Relaxed structures: SrMgSe2

Biaxial strain was applied to SrMgSe2 in the (0001) plane. Positive strain is tensile. Indices refer to the conventional cell of the ordered crystal (R-3m). On the cubic axes of the simpler crystal in which Mg and Sr aren't told apart, (0001) is of the type {111}. The atoms and the rest of the lattice relaxed, so that the only stress is the imposed one.

SrMgSe2 (R-3m), -0.75% biaxial strain in the (0001) plane, relaxed in PBEsol (VASP):
{"group": "R-3m", "cell": {"a": 4.094, "c": 20.282}, "sites": [["Mg", "3a", 0, 0, 0], ["Se", "6c", 0, 0, 0.261], ["Sr", "3b", 0, 0, 0.5]]}

SrMgSe2 (R-3m), -1.5% biaxial strain in the (0001) plane, relaxed in PBEsol (VASP):
{"group": "R-3m", "cell": {"a": 4.063, "c": 20.394}, "sites": [["Mg", "3a", 0, 0, 0], ["Se", "6c", 0, 0, 0.261], ["Sr", "3b", 0, 0, 0.5]]}

SrMgSe2 (R-3m), -2.25% biaxial strain in the (0001) plane, relaxed in PBEsol (VASP):
{"group": "R-3m", "cell": {"a": 4.032, "c": 20.506}, "sites": [["Mg", "3a", 0, 0, 0], ["Se", "6c", 0, 0, 0.2611], ["Sr", "3b", 0, 0, 0.5]]}

SrMgSe2 (R-3m), -2.25% biaxial strain in the (0001) plane, other dimensions held, relaxed in PBEsol (VASP):
{"group": "R-3m", "cell": {"a": 4.032, "c": 20.168}, "sites": [["Mg", "3a", 0, 0, 0], ["Se", "6c", 0, 0, 0.2611], ["Sr", "3b", 0, 0, 0.5]]}
